Relaxed structures: CrF2

Films of CrF2 with (010) faces were cut to different thicknesses. Each has the bulk's composition, and bare surfaces. The in-plane lattice was held at the bulk's, and all atoms relaxed.

CrF2 (P21/c), spin-polarized, relaxed in PBE (CP2K):
{"group": "P2_1/c", "cell": {"a": 3.665, "b": 4.711, "c": 5.551, "beta": 120.41}, "sites": [["Cr", "2a", 0, 0, 0], ["F", "4e", 0.2381, 0.1998, 0.7926]]}

CrF2 (P21/c), spin-polarized, relaxed in PBE+U (SIESTA):
{"group": "P2_1/c", "cell": {"a": 3.606, "b": 4.769, "c": 5.644, "beta": 121.86}, "sites": [["Cr", "2a", 0, 0, 0], ["F", "4e", 0.2522, 0.196, 0.795]]}

The (010) surface of CrF2 (P21/c), 4.6 Å film, spin-polarized, relaxed in PBEsol (Quantum ESPRESSO):
6
Lattice="3.5607 0.0073 0 -0.772 4.6939 0 0 0 17.1191" pbc="T T F"
F -0.179 2.193 6.62
Cr 1.528 2.254 7.556
F 1.439 0.254 8.087
F 2.833 2.605 9.032
Cr -0.638 4.597 9.563
F 1.216 4.544 10.499

The (010) surface of CrF2 (P21/c), 4.6 Å film, spin-polarized, relaxed in PBE+U (SIESTA):
6
Lattice="3.6057 0.0611 0 -0.7109 4.7852 0 0 0 17.1191" pbc="T T F"
F -0.146 2.252 6.427
Cr 1.532 2.363 7.483
F 1.509 0.231 8.193
F 2.957 2.654 8.926
Cr -0.627 4.726 9.636
F 1.301 4.675 10.692

The (010) surface of CrF2 (P21/c), 6.9 Å film, spin-polarized, relaxed in PBEsol (Quantum ESPRESSO):
9
Lattice="3.5607 0.0073 0 -0.772 4.6939 0 0 0 19.4324" pbc="T T F"
F -0.206 1.722 6.551
Cr 1.507 2.311 7.31
F 2.897 3.381 8.297
F 1.514 0.93 8.868
Cr 0 0 9.716
F 1.275 3.771 10.565
F -0.109 1.32 11.135
Cr 1.282 2.39 12.123
F 2.995 2.979 12.882

The (010) surface of CrF2 (P21/c), 6.9 Å film, spin-polarized, relaxed in PBE+U (SIESTA):
9
Lattice="3.6057 0.0611 0 -0.7109 4.7852 0 0 0 19.4324" pbc="T T F"
F -0.111 1.721 6.388
Cr 1.513 2.437 7.267
F 2.979 3.56 8.141
F 1.488 1.074 8.87
Cr 0 0 9.716
F 1.406 3.773 10.563
F -0.084 1.286 11.292
Cr 1.381 2.409 12.166
F 3.005 3.125 13.045

The (010) surface of CrF2 (P21/c), 9.3 Å film, spin-polarized, relaxed in PBEsol (Quantum ESPRESSO):
12
Lattice="3.5607 0.0073 0 -0.772 4.6939 0 0 0 21.7457" pbc="T T F"
F -0.24 1.668 6.571
Cr 1.493 2.243 7.311
F 2.88 3.342 8.309
F 1.539 0.855 8.913
Cr 2.773 4.674 9.709
F 1.315 3.672 10.617
F -0.079 1.321 11.128
Cr 1.379 2.323 12.037
F 2.933 3.206 12.832
F 1.486 0.991 13.437
Cr -0.673 4.587 14.434
F 1.154 4.019 15.175

The (010) surface of CrF2 (P21/c), 9.3 Å film, spin-polarized, relaxed in PBE+U (SIESTA):
12
Lattice="3.6057 0.0611 0 -0.7109 4.7852 0 0 0 21.7457" pbc="T T F"
F -0.122 1.672 6.339
Cr 1.502 2.371 7.231
F 2.971 3.463 8.136
F 1.496 0.965 8.798
Cr 2.891 4.785 9.682
F 1.394 3.706 10.55
F -0.054 1.283 11.196
Cr 1.444 2.362 12.064
F 2.943 3.388 12.948
F 1.524 1.04 13.61
Cr -0.657 4.733 14.515
F 1.325 4.096 15.407

The (010) surface of CrF2 (P21/c), 11.6 Å film, spin-polarized, relaxed in PBEsol (Quantum ESPRESSO):
15
Lattice="3.5607 0.0073 0 -0.772 4.6939 0 0 0 24.059" pbc="T T F"
F -0.21 1.706 6.566
Cr 1.526 2.276 7.304
F 2.904 3.376 8.311
F 1.568 0.888 8.912
Cr 0.01 0.012 9.704
F 1.343 3.714 10.626
F -0.054 1.367 11.126
Cr 1.394 2.351 12.03
F 2.843 3.334 12.933
F 1.445 0.987 13.433
Cr 2.779 4.689 14.355
F 1.221 3.813 15.147
F -0.116 1.325 15.748
Cr 1.263 2.425 16.755
F 2.998 2.995 17.493

The (010) surface of CrF2 (P21/c), 11.6 Å film, spin-polarized, relaxed in PBE+U (SIESTA):
15
Lattice="3.6057 0.0611 0 -0.7109 4.7852 0 0 0 24.059" pbc="T T F"
F -0.117 1.752 6.291
Cr 1.508 2.438 7.19
F 2.974 3.517 8.115
F 1.498 1.02 8.745
Cr 3.604 0.071 9.645
F 1.399 3.796 10.54
F -0.06 1.386 11.13
Cr 1.447 2.423 12.03
F 2.954 3.461 12.929
F 1.496 1.051 13.519
Cr -0.709 4.775 14.414
F 1.397 3.827 15.314
F -0.079 1.33 15.944
Cr 1.387 2.409 16.869
F 3.012 3.095 17.768
